Relaxed structures: Ag5Al3

The amount of Li in Ag5Al3 was varied, by putting it in place of one Ag atom (site 2 of 4) in cells of 32, 16 and 8 atoms. In each cell the atoms and the lattice relaxed.

Ag5Al3 (I4mm), relaxed in r2SCAN:
{"group": "I4mm", "cell": {"a": 4.055, "c": 16.108}, "sites": [["Ag", "2a", 0, 0, 0.0005], ["Ag", "2a", 0, 0, 0.5011], ["Ag", "2a", 0, 0, 0.7669], ["Ag", "4b", 0, 0.5, 0.1353], ["Al", "2a", 0, 0, 0.255], ["Al", "4b", 0, 0.5, 0.3806]]}

Ag5Al3 (I4mm), relaxed in PBEsol:
{"group": "I4mm", "cell": {"a": 4.033, "c": 15.939}, "sites": [["Ag", "2a", 0, 0, 0.0016], ["Ag", "2a", 0, 0, 0.5012], ["Ag", "2a", 0, 0, 0.767], ["Ag", "4b", 0, 0.5, 0.1349], ["Al", "2a", 0, 0, 0.2524], ["Al", "4b", 0, 0.5, 0.3817]]}

Li substituting for Ag (site 2 of 4) in Ag5Al3 (I4mm), 5% Li, relaxed in r2SCAN:
32
Lattice="-8.1351 -0.0049 0.0004 -0.0049 -8.1351 -0.0004 2.0322 -2.0322 7.9751" pbc="T T T"
Ag -4.072 -8.135 0.038
Ag -0.007 -8.133 0.012
Ag -0.005 -4.068 0.038
Al -6.148 -8.139 1.945
Al -1.998 -8.133 1.941
Al -4.069 -6.086 1.874
Al -0.007 -6.142 1.941
Al -6.086 -4.07 1.877
Al -2.054 -4.071 1.874
Al -4.07 -2.054 1.877
Al -0.001 -1.992 1.945
Ag -4.074 -8.14 3.707
Ag -4.07 -4.07 3.728
Ag 0 -4.066 3.707
Li -0.003 -8.136 3.892
Al -6.101 -6.102 3.881
Al -2.042 -6.098 3.883
Al -6.097 -2.043 3.886
Al -2.038 -2.039 3.881
Ag -6.116 -8.139 5.794
Ag -2.028 -8.143 5.782
Ag -4.079 -6.11 5.812
Ag 0.003 -6.111 5.782
Ag -6.109 -4.072 5.823
Ag -2.03 -4.061 5.812
Ag -4.068 -2.031 5.823
Ag -0.001 -2.024 5.794
Ag -4.078 -8.14 7.946
Ag -0.002 -8.138 7.921
Ag -2.035 -6.105 7.932
Ag -4.075 -4.065 7.945
Ag 0 -4.062 7.946

Li substituting for Ag (site 2 of 4) in Ag5Al3 (I4mm), 5% Li, relaxed in PBEsol:
32
Lattice="-8.1119 -0.0026 0.0009 -0.0026 -8.112 -0.0008 2.0265 -2.0266 7.8503" pbc="T T T"
Ag -4.058 -8.111 0.017
Ag -0.004 -8.11 -0.001
Ag -0.003 -4.057 0.017
Al -4.055 -6.07 1.827
Al -6.07 -4.056 1.829
Al -2.045 -4.06 1.827
Al -4.058 -2.045 1.829
Al -6.126 -8.114 1.9
Al -1.992 -8.109 1.897
Al -0.006 -6.123 1.897
Al -0.001 -1.988 1.9
Ag -4.06 -8.115 3.649
Ag 0 -4.054 3.649
Ag -4.058 -4.057 3.663
Li -0.001 -8.113 3.841
Al -6.082 -6.082 3.858
Al -2.035 -6.08 3.862
Al -6.079 -2.035 3.864
Al -2.033 -2.032 3.858
Ag -6.095 -8.114 5.715
Ag -2.023 -8.12 5.701
Ag -4.067 -6.09 5.725
Ag 0.006 -6.091 5.701
Ag -6.09 -4.058 5.737
Ag -2.025 -4.047 5.725
Ag -4.057 -2.025 5.737
Ag 0 -2.02 5.715
Ag -4.064 -8.115 7.82
Ag 0 -8.115 7.795
Ag -2.028 -6.087 7.789
Ag -4.063 -4.052 7.816
Ag 0.001 -4.051 7.82

Li substituting for Ag (site 2 of 4) in Ag5Al3 (I4mm), 10% Li, relaxed in r2SCAN:
16
Lattice="4.071 4.071 0 4.0668 -4.0668 0 -2.0334 2.0334 -7.9256" pbc="T T T"
Ag 2.036 2.036 -7.833
Al 2.03 -0.059 -6.021
Al -0.059 2.03 -6.021
Al 4.13 2.041 -6.021
Al 2.041 4.13 -6.021
Ag 2.036 2.036 -4.253
Li 2.033 -2.033 -4.066
Al 0 0 -4.071
Al 4.069 0.002 -4.082
Ag 4.061 -2.024 -2.173
Ag 2.043 -0.006 -2.173
Ag 6.095 0.01 -2.173
Ag 4.077 2.028 -2.173
Ag 2.033 -2.033 -0.07
Ag 0 0 -0.037
Ag 2.036 2.036 -0.047

Li substituting for Ag (site 2 of 4) in Ag5Al3 (I4mm), 10% Li, relaxed in PBEsol:
16
Lattice="4.0543 4.0543 0 4.0484 -4.0484 0 -2.0242 2.0242 -7.829" pbc="T T T"
Ag 2.027 2.027 -7.759
Al 2.02 -0.059 -5.965
Al -0.059 2.02 -5.965
Al 4.113 2.034 -5.965
Al 2.034 4.113 -5.965
Ag 2.027 2.027 -4.204
Li 2.024 -2.024 -4.009
Al 0 0 -3.981
Al 4.051 0.003 -3.996
Ag 4.045 -2.013 -2.139
Ag 2.035 -0.004 -2.139
Ag 6.067 0.009 -2.139
Ag 4.058 2.019 -2.139
Ag 2.024 -2.024 -0.073
Ag 0 0 -0.053
Ag 2.027 2.027 -0.047

Li substituting for Ag (site 2 of 4) in Ag5Al3 (I4mm), 20% Li, relaxed in r2SCAN:
8
Lattice="-4.0672 0 0 0 4.0672 0 2.0336 2.0336 -7.8635" pbc="T T T"
Ag -2.034 2.034 -7.808
Al 0 2.034 -5.96
Al -2.034 4.067 -5.96
Li -2.034 2.034 -4.054
Al 0 4.067 -4.083
Ag 0 2.034 -2.184
Ag -2.034 4.067 -2.184
Ag -2.034 2.034 -0.092

Li substituting for Ag (site 2 of 4) in Ag5Al3 (I4mm), 20% Li, relaxed in PBEsol:
8
Lattice="-4.0521 0 0 0 4.0521 0 2.0261 2.0261 -7.759" pbc="T T T"
Ag -2.026 2.026 -7.723
Al 0 2.026 -5.898
Al -2.026 4.052 -5.898
Li -2.026 2.026 -3.995
Al 0 4.052 -3.997
Ag 0 2.026 -2.146
Ag -2.026 4.052 -2.146
Ag -2.026 2.026 -0.094
